Trigonal Mn5In3O14 from first principles

The starting structure is that of Tl3V5O14 (P31m), with V replaced by Mn, and Tl replaced by In.

Method
VASP relaxed the atoms and the lattice in PBE+U, with PBE PAW potentials (O, Mn_pv, In_d), a 520 eV cutoff, Gaussian smearing of 0.05 eV, U = 3.9 eV on Mn d and 3×3×6 k-points along the computed cell's own vectors. r2SCAN was run once at that geometry, with no U, from the same starting spins. The spins are collinear and spin–orbit coupling is left out, so no moment has an orbital part. An atom's moment is the part within a sphere round it, so the atoms' moments needn't add up to the cell's. In a test, such moments on V to Ni lay typically 0.2 to 0.4 μB from measured ordered moments. In a test, a search of spin orders like the one below ended with antiparallel spins for three in four known antiferromagnets, and with parallel ones for seven in eight ferromagnets.

Computing times, on virtual CPUs of a shared server
Method | k-points | Work | Runs | Total CPU time
PBE+U (VASP) | 3×3×6 | 1 cell of 22 atoms, relaxed | 6 | 4.2 h
r2SCAN (VASP) | 3×3×6 | 1 cell of 22 atoms, fixed geometry | 1 | 71 min
A total includes any relaxation, mostly from another method's geometry, and further runs for band edges, spin states, other properties or references, whose cells and meshes can differ.

A machine-learned potential finds that the relaxed structure, once disturbed, distorts and gains about 172 meV per atom or more. The atoms moved far, or the cell changed much in shape, as it relaxed. So its bonds may not be those of the starting structure. In a metal, r2SCAN tends to overstate moments. The PBE+U formation energy is against the pure elements, each relaxed by the same method but with no U on Mn. It includes the fitted corrections of Wang et al. (2021) that the Materials Project uses: −0.687 eV for each O and −1.668 eV for each Mn. In a test on known compounds, such values lay typically 0.05 eV per atom from measured enthalpies, and over 0.18 in one case of ten. It doesn't show whether the crystal is stable against other compounds.

Structure
The crystal is trigonal (P31m). Its 22-atom cell in extended XYZ format, in Å:
22
Lattice="9.3862 0 0 -4.6931 8.1287 0 0 0 4.0416" pbc="T T T"
O 0 5.419 3.994
O 4.693 2.71 3.994
O 3.676 6.368 3.29
O -1.017 1.761 3.29
O 2.034 0 3.29
O 0.847 1.467 1.087
O -3.846 6.662 1.087
O 7.692 0 1.087
O 1.472 6.315 1.97
O 0.04 3.697 1.97
O -1.511 6.246 1.97
O 6.165 1.814 1.97
O 3.182 1.883 1.97
O 4.733 4.432 1.97
Mn 4.693 2.71 1.588
Mn 0 5.419 1.588
Mn 2.284 0 1.28
Mn 3.551 6.15 1.28
Mn -1.142 1.978 1.28
In 1.221 2.114 3.118
In -3.473 6.015 3.118
In 6.945 0 3.118

Spin moments in μB, in the same order of atoms:
PBE+U: −0.08 −0.08 −0.11 −0.11 −0.11 −0.12 −0.12 −0.12 −0.09 −0.09 −0.09 −0.09 −0.09 −0.09 2.14 2.14 4.16 4.16 4.16 0.04 0.04 0.04
r2SCAN: 0.08 0.08 −0.04 −0.04 −0.04 −0.06 −0.06 −0.06 −0.02 −0.02 −0.02 −0.02 −0.02 −0.02 1.78 1.78 3.95 3.95 3.95 0.04 0.04 0.04

Results
Net spin moment of the 22-atom cell: PBE+U gives 16.00 μB, r2SCAN gives 15.99 μB
Formation energy: PBE+U gives −1.467 eV/atom
Volume: PBE+U gives 14.02 Å³ per atom

In PBE+U the state given has parallel spins, and no gap or one of under 0.1 eV. Its spins started with sizes of 5 μB on Mn. The crystal was first relaxed from a start with parallel spins, and two other patterns of signs were then tried at that geometry. The first state is the one given. The nearest other had antiparallel spins that don't cancel, with a net moment of 8.00 μB for this cell, and lay 40 meV per atom of Mn above it. An order that wasn't tried may lie lower. The relaxation kept the symmetry of the atoms and their starting spins. Any distortions of under 0.02 Å were then averaged out.